Relaxed structures: Fe2Pt4Pd3

Films of Fe2Pt4Pd3 were cut with (001) or (100) faces. Each has the bulk's composition, and bare surfaces. Indices refer to the conventional cell of the ordered crystal (C2/m). The in-plane lattice was held at the bulk's, and all atoms relaxed.

The (001) surface of Fe2Pt4Pd3 (C2/m), 15.4 Å film, spin-polarized, relaxed in PBEsol (Quantum ESPRESSO):
18
Lattice="3.8577 0 0 -1.9288 4.2986 0 0 0 27.6108" pbc="T T F"
Pd 0 4.18 6.598
Pt 0 1.647 7.413
Fe 1.929 3.377 8.194
Pt 1.929 0.834 9.1
Pd 0 2.552 9.954
Pt 1.929 4.268 10.791
Fe 1.929 1.679 11.656
Pt 0 3.423 12.486
Pd 0 0.849 13.39
Pd 1.929 2.521 14.221
Pt 0 4.246 15.124
Fe 0 1.692 15.955
Pt 1.929 3.401 16.82
Pd 1.929 0.818 17.657
Pt 0 2.537 18.511
Fe 1.929 4.292 19.417
Pt 1.929 1.723 20.198
Pd 0 3.489 21.012

The (100) surface of Fe2Pt4Pd3 (C2/m), 8.2 Å film, spin-polarized, relaxed in PBEsol (Quantum ESPRESSO):
18
Lattice="3.8577 0 0 0 8.1346 0 0 0 19.8334" pbc="T T F"
Pd 0 2.762 6.511
Pt 0 8.098 6.678
Fe 0 5.424 6.752
Pt 1.929 4.078 7.804
Pd 1.929 6.754 7.779
Pt 1.929 1.345 7.855
Fe 0 0.019 9.263
Pd 0 2.709 9.253
Pt 0 5.436 9.263
Pd 1.929 1.378 10.581
Fe 1.929 4.068 10.57
Pt 1.929 6.786 10.57
Pt 0 0.01 12.029
Pt 0 2.742 11.978
Pd 0 5.467 12.054
Fe 1.929 6.798 13.081
Pt 1.929 4.124 13.156
Pd 1.929 1.325 13.322
